Relaxed structures: HfTiSi2

In HfTiSi2, one Si atom in 16 (next to 3 Hf, 2 Si and 4 Ti) was replaced by Al, Ge or As. All runs used one cell of 32 atoms, in which the atoms and the lattice relaxed.

HfTiSi2 (Pmn21), relaxed in r2SCAN:
{"group": "Pmn2_1", "cell": {"a": 3.698, "b": 6.686, "c": 5.127}, "sites": [["Hf", "2a", 0, 0.0753, 0.6265], ["Si", "2a", 0, 0.22, 0.1413], ["Si", "2a", 0, 0.6927, 0.3587], ["Ti", "2a", 0, 0.5749, 0.8735]]}

Al substituting for Si (next to 3 Hf, 2 Si and 4 Ti) in HfTiSi2 (Pmn21), 1 in 16, relaxed in r2SCAN:
32
Lattice="0 6.6885 5.1402 0 -6.6919 5.1446 7.4249 -0.0017 5.1424" pbc="T T T"
Si 0.003 -2.06 3.287
Si 0.001 -5.213 4.424
Si 0.001 1.464 4.421
Si 3.711 1.464 4.421
Hf 1.856 -0.516 4.49
Hf 5.566 -0.509 4.491
Ti 3.776 -2.812 5.781
Ti 0.01 3.841 5.791
Ti 3.702 3.841 5.791
Al 1.856 -4.594 5.895
Si 1.856 2.037 5.873
Si 5.561 2.045 5.869
Si 1.856 -1.515 6.974
Si 5.578 -1.47 6.987
Si 1.856 5.237 6.976
Hf 0.007 0.49 7.061
Hf 3.706 0.49 7.061
Hf 7.4 0.488 7.074
Ti 1.856 2.84 8.325
Ti 1.856 -3.828 8.437
Ti 5.562 -3.85 8.364
Si 3.72 -2.053 8.436
Ti 5.576 2.84 8.362
Si 3.71 4.628 8.428
Hf 1.856 -0.524 9.619
Hf 5.572 -0.511 9.633
Si 3.711 1.476 9.564
Ti 7.362 -2.813 10.923
Si 5.577 2.043 11.011
Si 5.559 -1.471 12.13
Hf 3.737 0.487 12.216
Si 7.418 -2.054 13.578

Al substituting for Si (next to 3 Hf, 2 Si and 4 Ti) in HfTiSi2 (Pmn21), 1 in 16, relaxed in PBEsol:
32
Lattice="0 6.6464 5.1139 0 -6.6492 5.1176 7.3958 -0.0014 5.1157" pbc="T T T"
Si 0.003 -2.051 3.279
Si 0.003 -5.177 4.395
Si 0.001 1.457 4.391
Si 3.697 1.457 4.391
Hf 1.849 -0.509 4.462
Hf 5.544 -0.502 4.463
Ti 3.762 -2.793 5.752
Si 1.849 2.028 5.85
Si 5.539 2.035 5.846
Ti 0.009 3.817 5.764
Ti 3.689 3.817 5.764
Al 1.849 -4.559 5.875
Si 1.849 -1.506 6.93
Si 5.556 -1.462 6.945
Si 1.849 5.202 6.932
Hf 0.006 0.484 7.021
Hf 3.692 0.484 7.021
Hf 7.371 0.482 7.033
Ti 5.54 -3.825 8.323
Ti 1.849 2.821 8.284
Ti 5.554 2.822 8.321
Ti 1.849 -3.802 8.398
Si 3.705 -2.043 8.4
Si 3.695 4.595 8.393
Si 3.695 1.469 9.508
Hf 1.849 -0.516 9.564
Hf 5.549 -0.504 9.579
Ti 7.332 -2.795 10.868
Si 5.554 2.033 10.962
Si 5.538 -1.463 12.06
Hf 3.723 0.48 12.148
Si 7.389 -2.044 13.516

Ge substituting for Si (next to 3 Hf, 2 Si and 4 Ti) in HfTiSi2 (Pmn21), 1 in 16, relaxed in r2SCAN:
32
Lattice="0 6.6991 5.1338 0 -6.6968 5.1308 7.4082 0.0011 5.1323" pbc="T T T"
Si 0 -2.061 3.287
Si 0.001 1.471 4.404
Si 3.703 1.471 4.404
Hf 1.852 -0.505 4.48
Hf 5.553 -0.508 4.484
Ti 3.727 -2.826 5.774
Ti 0.003 3.851 5.783
Ti 3.701 3.851 5.783
Ge 1.852 -4.614 5.899
Si 1.852 2.055 5.859
Si 5.555 2.058 5.857
Si 1.852 -1.472 6.972
Si 5.556 -1.473 6.975
Hf 0.001 0.501 7.044
Hf 3.703 0.501 7.044
Si 1.852 5.23 6.974
Hf 7.39 0.489 7.054
Ti 5.55 -3.847 8.345
Ti 1.852 2.849 8.335
Ti 5.562 2.851 8.346
Ti 1.852 -3.829 8.39
Si -0.001 -2.052 8.422
Si 3.705 -2.052 8.422
Si 3.704 4.638 8.421
Si 7.389 -5.231 9.52
Si 3.723 1.467 9.521
Hf 1.852 -0.508 9.612
Hf 5.559 -0.507 9.616
Ti 7.385 -2.824 10.906
Si 5.558 2.059 10.989
Si 5.556 -1.472 12.107
Hf 3.723 0.491 12.186

Ge substituting for Si (next to 3 Hf, 2 Si and 4 Ti) in HfTiSi2 (Pmn21), 1 in 16, relaxed in PBEsol:
32
Lattice="0 6.6502 5.1074 0 -6.6479 5.1045 7.3847 0.0011 5.106" pbc="T T T"
Si 0 -2.05 3.279
Si 0.001 1.463 4.375
Si 3.692 1.463 4.375
Hf 1.846 -0.5 4.453
Hf 5.535 -0.502 4.457
Ti 3.715 -2.806 5.748
Si 1.846 2.045 5.838
Si 5.537 2.047 5.835
Ti 0.002 3.824 5.755
Ti 3.69 3.824 5.755
Ge 1.846 -4.577 5.874
Si 1.846 -1.464 6.93
Si 5.539 -1.465 6.933
Si 1.846 5.189 6.931
Hf 0.001 0.495 7.003
Hf 3.692 0.495 7.003
Hf 7.367 0.485 7.013
Ti 1.846 -3.802 8.347
Ti 5.532 -3.82 8.304
Ti 1.846 2.827 8.297
Ti 5.545 2.829 8.306
Si 3.693 -2.04 8.388
Si 3.692 4.6 8.387
Si 7.366 -5.19 9.465
Si 3.711 1.459 9.467
Hf 1.846 -0.5 9.558
Hf 5.542 -0.501 9.563
Ti 7.362 -2.805 10.853
Si 5.54 2.048 10.941
Si 5.538 -1.464 12.039
Hf 3.71 0.486 12.119
Si 7.384 -2.039 13.494

As substituting for Si (next to 3 Hf, 2 Si and 4 Ti) in HfTiSi2 (Pmn21), 1 in 16, relaxed in r2SCAN:
32
Lattice="0 6.6915 5.1324 0 -6.684 5.1225 7.4216 0.0038 5.1275" pbc="T T T"
Si 0.001 -2.06 3.283
Si 0.005 1.473 4.397
Si 3.706 1.473 4.397
Hf 1.855 -0.501 4.476
Hf 5.554 -0.509 4.478
Ti 3.719 -2.826 5.772
Si 5.564 2.061 5.848
Ti -0.001 3.848 5.779
Ti 3.711 3.848 5.779
As 1.855 -4.598 5.909
Si 1.855 2.06 5.858
Si 5.566 -1.472 6.97
Si 1.855 -1.449 6.975
Hf 3.715 0.504 7.031
Hf 7.406 0.493 7.042
Si 1.855 5.216 6.974
Ti 5.555 -3.837 8.332
Ti 5.577 2.851 8.337
Ti 1.855 -3.812 8.379
Si 0.002 -2.038 8.418
Si 3.709 -2.038 8.418
Ti 1.855 2.841 8.356
Si 3.709 4.632 8.416
Si 7.367 -5.232 9.486
Si 3.765 1.456 9.491
Hf 1.855 -0.478 9.613
Hf 5.578 -0.505 9.606
Ti 7.413 -2.822 10.9
Si 5.568 2.065 10.976
Si 5.566 -1.468 12.097
Hf 3.726 0.497 12.169
Hf 7.417 0.508 12.158

As substituting for Si (next to 3 Hf, 2 Si and 4 Ti) in HfTiSi2 (Pmn21), 1 in 16, relaxed in PBEsol:
32
Lattice="0 6.6423 5.1056 0 -6.636 5.0973 7.3956 0.0032 5.1015" pbc="T T T"
Si 0.001 -2.049 3.276
Hf 1.849 -0.496 4.45
Si 0.005 1.464 4.369
Si 3.693 1.464 4.369
Hf 5.534 -0.503 4.452
Ti 3.705 -2.808 5.746
Si 1.849 2.049 5.837
Si 5.545 2.05 5.827
Ti 3.699 3.82 5.751
As 1.849 -4.564 5.882
Si 5.547 -1.464 6.928
Si 1.849 -1.442 6.933
Si 1.849 5.174 6.931
Hf 3.702 0.498 6.991
Hf 7.383 0.489 7.001
Ti 1.849 -3.789 8.334
Ti 5.536 -3.81 8.292
Ti 1.849 2.817 8.319
Ti 5.558 2.829 8.296
Si 0.002 -2.028 8.384
Si 3.696 -2.028 8.384
Si 3.696 4.593 8.381
Si 7.344 -5.192 9.433
Si 3.75 1.448 9.437
Hf 1.849 -0.472 9.561
Hf 5.559 -0.5 9.554
Ti 7.388 -2.805 10.848
Si 5.548 2.053 10.929
Ti 7.395 3.824 10.853
Si 5.547 -1.461 12.029
Hf 3.711 0.492 12.103
Hf 7.391 0.501 12.093
